Relaxed structures: Cr2AlAs

Biaxial strain was applied to Cr2AlAs in the (100) plane. Positive strain is tensile. Indices refer to the conventional cell of the ordered crystal (P21). The atoms and the rest of the lattice relaxed, so that the only stress is the imposed one.

Cr2AlAs (P21), -3% biaxial strain in the (100) plane, spin-polarized, relaxed in PBEsol (VASP):
{"group": "P2_1", "cell": {"a": 4.608, "b": 4.573, "c": 4.758, "beta": 91.86}, "sites": [["Al", "2a", 0.3641, 0.6559, 0.906], ["As", "2a", 0.1698, 0.3414, 0.3963], ["Cr", "2a", 0.1163, 0.1459, 0.876], ["Cr", "2a", 0.3443, 0.8568, 0.3948]]}

Cr2AlAs (P21), -1.5% biaxial strain in the (100) plane, spin-polarized, relaxed in PBEsol (VASP):
{"group": "P2_1", "cell": {"a": 4.679, "b": 4.644, "c": 4.706, "beta": 91.91}, "sites": [["Al", "2a", 0.3615, 0.6516, 0.9096], ["As", "2a", 0.1735, 0.3455, 0.3963], ["Cr", "2a", 0.12, 0.1411, 0.8774], ["Cr", "2a", 0.3427, 0.8618, 0.3974]]}

Cr2AlAs (P21), +1.5% biaxial strain in the (100) plane, spin-polarized, relaxed in PBEsol (VASP):
{"group": "P2_1", "cell": {"a": 4.611, "b": 4.786, "c": 4.822, "beta": 92.29}, "sites": [["Al", "2a", 0.0841, 0.3558, 0.6413], ["As", "2a", 0.3998, 0.1487, 0.1776], ["Cr", "2a", 0.1201, 0.8678, 0.8762], ["Cr", "2a", 0.4026, 0.6276, 0.3387]]}

Cr2AlAs (P21), +3% biaxial strain in the (100) plane, spin-polarized, relaxed in PBEsol (VASP):
{"group": "P2_1", "cell": {"a": 4.564, "b": 4.856, "c": 4.893, "beta": 92.6}, "sites": [["Al", "2a", 0.0801, 0.3595, 0.6425], ["As", "2a", 0.4027, 0.1465, 0.1782], ["Cr", "2a", 0.1185, 0.8726, 0.8744], ["Cr", "2a", 0.406, 0.6215, 0.3376]]}

Cr2AlAs (P21), +3% biaxial strain in the (100) plane, other dimensions held, spin-polarized, relaxed in PBEsol (VASP) (doubtful):
{"group": "P2_1", "cell": {"a": 4.658, "b": 4.856, "c": 4.893, "beta": 92.13}, "sites": [["Al", "2a", 0.0822, 0.3564, 0.6423], ["As", "2a", 0.4, 0.1481, 0.1786], ["Cr", "2a", 0.1217, 0.8705, 0.8761], ["Cr", "2a", 0.4045, 0.6249, 0.339]]}
